Sc2AgGa2 (C2/m)

The starting structure is a calculated one from the Alexandria database (agm005887643).

We optimised the atoms and lattice with plane-wave r2SCAN in our DFT code, keeping the symmetry. We then ran the hybrid HSE06 (our DFT code) on the result. For comparison we relaxed it with PBEsol (our DFT code) and the machine-learned potential MACE-MPA-0.

Computing times, on virtual CPUs of a shared AMD EPYC server
Method | k-points | One run
r2SCAN (our DFT code) | 8×8×4 | 1.8 min on 1 CPU
r2SCAN (VASP) | 8×8×4 | not given
PBEsol (our DFT code) | 8×8×4 | 76 s on 1 CPU
rMS-RPBEl (VASP) | 8×8×4 | not given
r2SCAN+SOC (our DFT code) | 8×8×4 | 86 s on 4 CPUs
HSE06 (our DFT code) | 8×8×4 | 76 s on 8 CPUs
MACE-MPA-0 | n/a | under 1 s on 1 CPU
One run is the wall time to compute the 10-atom cell from scratch, at fixed geometry with those k-points, plus any analysis of its bands, orbitals and charges, which differs between methods.

HSE06 tends to make a metal's bands too wide and its moments too large, so a GGA is often nearer to measurement. The density of states is a broadened average over interpolated bands, and can be 20% or more from the value at the Fermi level itself.

The crystal is monoclinic (C2/m). Its primitive cell in POSCAR format:
Sc2AgGa2
1.0
5.1694 -2.1238 -0.0506
5.1694 2.1238 -0.0506
-4.2904 0 8.7777
Sc Ga Ag
4 4 2
Direct
0.0066 0.0066 0.3274
0.9934 0.9934 0.6726
0.1742 0.1742 0.0984
0.8258 0.8258 0.9016
0.368 0.368 0.4198
0.632 0.632 0.5802
0.4647 0.4647 0.1126
0.5353 0.5353 0.8874
0.2804 0.2804 0.6477
0.7196 0.7196 0.3523

At 0 K, PBEsol finds no imaginary vibration at the zone centre.

Property | r2SCAN | HSE06 | PBEsol | MACE-MPA-0
Formation energy (eV/atom) | −0.548 | n/a | −0.533 | −0.492
Volume per atom (Å³) | 19.18 | n/a | 18.69 | 19.60
Bulk modulus (GPa) | n/a | n/a | 91 | 75
Density of states at E_F (states/eV per atom) | 0.51 | 0.39 | 0.62 | n/a
Shear modulus (GPa) | n/a | n/a | 41 | 35
Debye temperature from elasticity (K) | n/a | n/a | 328 | 305
Highest phonon at Γ (cm⁻¹) | n/a | n/a | 253 | 230

It has no band gap in r2SCAN, and the states at the Fermi level are mainly Sc d. It has none in HSE06 either.